Relaxed structures: NbRh3

In NbRh3, a fraction x of the Nb atoms was replaced by Hf. Every composition used one cell of 16 atoms with 4 of these sites, and the atoms and the lattice relaxed.

HfNb3Rh12 (Im-3m), relaxed in PBEsol (Quantum ESPRESSO):
{"group": "Im-3m", "cell": {"a": 7.714}, "sites": [["Hf", "2a", 0, 0, 0], ["Nb", "6b", 0, 0, 0.5], ["Rh", "24h", 0, 0.252, 0.252]]}

HfNbRh6 (P4/mmm), relaxed in PBEsol (Quantum ESPRESSO):
{"group": "P4/mmm", "cell": {"a": 5.474, "c": 3.864}, "sites": [["Hf", "1a", 0, 0, 0], ["Nb", "1c", 0.5, 0.5, 0], ["Rh", "2f", 0, 0.5, 0], ["Rh", "4k", 0.2539, 0.2539, 0.5]]}

Hf3NbRh12 (Im-3m), relaxed in PBEsol (Quantum ESPRESSO):
{"group": "Im-3m", "cell": {"a": 7.761}, "sites": [["Hf", "6b", 0, 0, 0.5], ["Nb", "2a", 0, 0, 0], ["Rh", "24h", 0, 0.2481, 0.2481]]}

HfRh3 (Pm-3m), relaxed in r2SCAN (VASP):
{"group": "Pm-3m", "cell": {"a": 3.913}, "sites": [["Hf", "1a", 0, 0, 0], ["Rh", "3c", 0, 0.5, 0.5]]}
